Monoclinic LuSc3N2O3 from first principles

This crystal was derived from La4N2O3 (C2/m) by replacing La by Lu, then replacing 75% of the Lu by Sc in an ordered pattern.

Method
We optimised the atoms and lattice with plane-wave r2SCAN, keeping the symmetry. We then ran the hybrid HSE06 on the result. For comparison we relaxed it with PBEsol.

Computing times, on virtual CPUs of a shared AMD EPYC server
Method | k-points | One run
r2SCAN | 8×8×8 | 2.4 min on 1 CPU
PBEsol | 8×8×8 | 1.7 min on 1 CPU
r2SCAN+D3(BJ)-ATM | 8×8×8 | 92 s on 1 CPU
HSE06 | 5×5×5 | 64 s on 2 CPUs
One run is the wall time to compute the 9-atom cell from scratch, at fixed geometry with those k-points, plus any analysis of its bands, orbitals and charges, which differs between methods.

Structure
Monoclinic, Cm (No. 8), with a = 10.394 Å, b = 3.197 Å, c = 8.222 Å, β = 122.3°
N 2a (0.6179, 0, 0.367), 2a (0.3760, 0, 0.643)
O 2a (0.0030, 0, 0.003), 2a (0.8044, 0, 0.168), 2a (0.1934, 0, 0.823)
Sc 2a (0.7600, 0, 0.668), 2a (0.5835, 0, 0.880), 2a (0.4190, 0, 0.116)
Lu 2a (0.2427, 0, 0.332)

Lu has 3 N at 2.16 to 2.18 and 3 O at 2.39 to 2.51 Å.

Properties
Band gap (eV): r2SCAN gives 2.05, HSE06 gives 2.95, PBEsol gives 1.67
Formation energy (eV/atom): r2SCAN gives −2.884, PBEsol gives −2.695
Volume per atom (Å³): r2SCAN gives 12.83, PBEsol gives 12.61
Mean static permittivity: r2SCAN gives 21.2, PBEsol gives 22.5
Bulk modulus (GPa): PBEsol gives 148
Harmonic-mean electron mass (m_e): r2SCAN gives 1.124, PBEsol gives 1.215

In r2SCAN the gap is nearly direct; the conduction edge is mainly Sc d.

Stability
At 0 K, r2SCAN finds no imaginary vibration at the zone centre. Its r2SCAN energy of mixing from Lu4N2O3 and Sc4N2O3 in the C2/m structure is +11 meV/atom.